Relaxed structures: W2TiSiC4

Films of W2TiSiC4 with (11-20) faces were cut to different thicknesses. Each has the bulk's composition, and bare surfaces. Indices refer to the conventional cell of the ordered crystal (P3m1). The in-plane lattice was held at the bulk's, and all atoms relaxed.

The (11-20) surface of W2TiSiC4 (P3m1), 6.4 Å film, relaxed in r2SCAN (doubtful: the cells may differ in a second way, such as a distortion that only some of them made, so their differences needn't come from the stated change):
32
Lattice="11.0089 0 0 0 5.5484 0 0 0 17.7781" pbc="T T F"
C 2.774 5.195 6.349
C 8.061 0.354 6.681
C 10.509 3.531 6.702
Si 6.27 0.426 6.809
C 5.247 1.918 6.82
Ti 3.911 3.589 6.833
W 0.906 4.991 6.856
W 9.25 1.993 7.114
Ti 3.573 0.744 7.836
C 10.78 0.841 7.89
W 9.213 4.762 7.886
C 5.407 4.753 7.991
C 2.783 2.638 8.129
Si 6.102 2.919 8.145
C 7.942 3.101 8.102
W 0.804 2.63 8.304
W 0.804 5.404 9.474
Si 6.102 0.145 9.633
C 2.783 5.413 9.649
C 7.942 0.327 9.676
C 5.407 1.979 9.787
W 9.213 1.988 9.892
Ti 3.573 3.519 9.942
C 10.78 3.615 9.888
W 9.25 4.768 10.664
Ti 3.911 0.815 10.945
W 0.906 2.217 10.922
Si 6.27 3.2 10.969
C 5.247 4.692 10.958
C 10.509 0.757 11.076
C 8.061 3.129 11.097
C 2.774 2.421 11.429

The (11-20) surface of W2TiSiC4 (P3m1), 6.4 Å film, relaxed in PBEsol (doubtful: the cells may differ in a second way, such as a distortion that only some of them made, so their differences needn't come from the stated change):
32
Lattice="10.9913 0 0 0 5.5171 0 0 0 17.7781" pbc="T T F"
C 2.761 5.171 6.367
C 8.063 0.33 6.688
C 10.52 3.53 6.702
Si 6.259 0.411 6.83
C 5.222 1.896 6.824
Ti 3.909 3.567 6.848
W 0.889 5.028 6.857
W 9.248 1.98 7.076
Ti 3.568 0.735 7.864
W 9.216 4.733 7.92
C 10.711 0.872 7.955
C 5.384 4.706 8.004
C 2.783 2.626 8.141
C 7.947 3.042 8.126
Si 6.095 2.88 8.158
W 0.806 2.628 8.292
W 0.806 5.387 9.486
Si 6.095 0.122 9.62
C 2.783 5.384 9.637
C 7.947 0.283 9.652
C 5.384 1.948 9.774
C 10.711 3.631 9.823
W 9.216 1.975 9.859
Ti 3.568 3.494 9.914
W 9.248 4.738 10.702
Ti 3.909 0.808 10.93
W 0.889 2.27 10.921
Si 6.259 3.17 10.948
C 5.222 4.655 10.954
C 10.52 0.772 11.077
C 8.063 3.088 11.09
C 2.761 2.412 11.411

The (11-20) surface of W2TiSiC4 (P3m1), 8.0 Å film, relaxed in r2SCAN:
40
Lattice="11.0089 0 0 0 5.5484 0 0 0 19.3708" pbc="T T F"
C 10.733 2.884 6.071
Ti 3.563 2.691 6.267
C 2.845 4.524 6.255
W 0.915 4.343 6.524
C 8.021 0.907 6.671
C 5.455 2.735 6.683
Si 6.263 1.137 6.942
W 9.02 2.51 6.996
W 0.656 2.02 7.825
C 0.14 0.024 7.852
C 2.735 1.845 7.886
Ti 3.376 5.517 7.942
Si 6.079 3.744 8.127
C 8.024 3.854 8.079
C 5.48 5.548 8.143
W 9.116 5.546 8.341
Si 6.031 1.007 9.685
C 7.982 1.084 9.685
C 0.56 2.641 9.685
Ti 3.145 2.702 9.685
C 5.462 2.827 9.685
W 9.357 2.777 9.685
W 0.722 4.649 9.685
C 2.703 4.719 9.685
W 9.116 5.546 11.03
Si 6.079 3.744 11.244
C 5.48 5.548 11.228
C 8.024 3.854 11.292
Ti 3.376 5.517 11.429
C 0.14 0.024 11.519
C 2.735 1.845 11.485
W 0.656 2.02 11.546
Si 6.263 1.137 12.429
W 9.02 2.51 12.374
C 8.021 0.907 12.699
C 5.455 2.735 12.688
W 0.915 4.343 12.847
Ti 3.563 2.691 13.104
C 2.845 4.524 13.115
C 10.733 2.884 13.3

The (11-20) surface of W2TiSiC4 (P3m1), 8.0 Å film, relaxed in PBEsol:
40
Lattice="10.9913 0 0 0 5.5171 0 0 0 19.3708" pbc="T T F"
C 10.726 2.882 6.082
C 2.857 4.513 6.25
Ti 3.546 2.676 6.274
W 0.929 4.337 6.527
C 8.022 0.88 6.695
C 5.442 2.716 6.679
Si 6.254 1.121 6.952
W 9.015 2.502 7.004
W 0.66 2.006 7.823
C 0.139 0.022 7.86
C 2.723 1.843 7.883
Ti 3.363 5.486 7.948
Si 6.061 3.708 8.138
C 8.016 3.821 8.116
C 5.459 5.504 8.147
W 9.101 0.009 8.326
Si 6.007 0.994 9.685
C 7.97 1.071 9.685
C 0.582 2.628 9.685
Ti 3.086 2.688 9.685
C 5.426 2.797 9.685
W 9.364 2.761 9.685
W 0.718 4.641 9.685
C 2.703 4.706 9.685
W 9.101 0.009 11.045
Si 6.061 3.708 11.233
C 5.459 5.504 11.224
C 8.016 3.821 11.255
Ti 3.363 5.486 11.423
C 0.139 0.022 11.51
C 2.723 1.843 11.488
W 0.66 2.006 11.548
Si 6.254 1.121 12.418
W 9.015 2.502 12.367
C 8.022 0.88 12.676
C 5.442 2.716 12.692
W 0.929 4.337 12.844
Ti 3.546 2.676 13.097
C 2.857 4.513 13.121
C 10.726 2.882 13.289
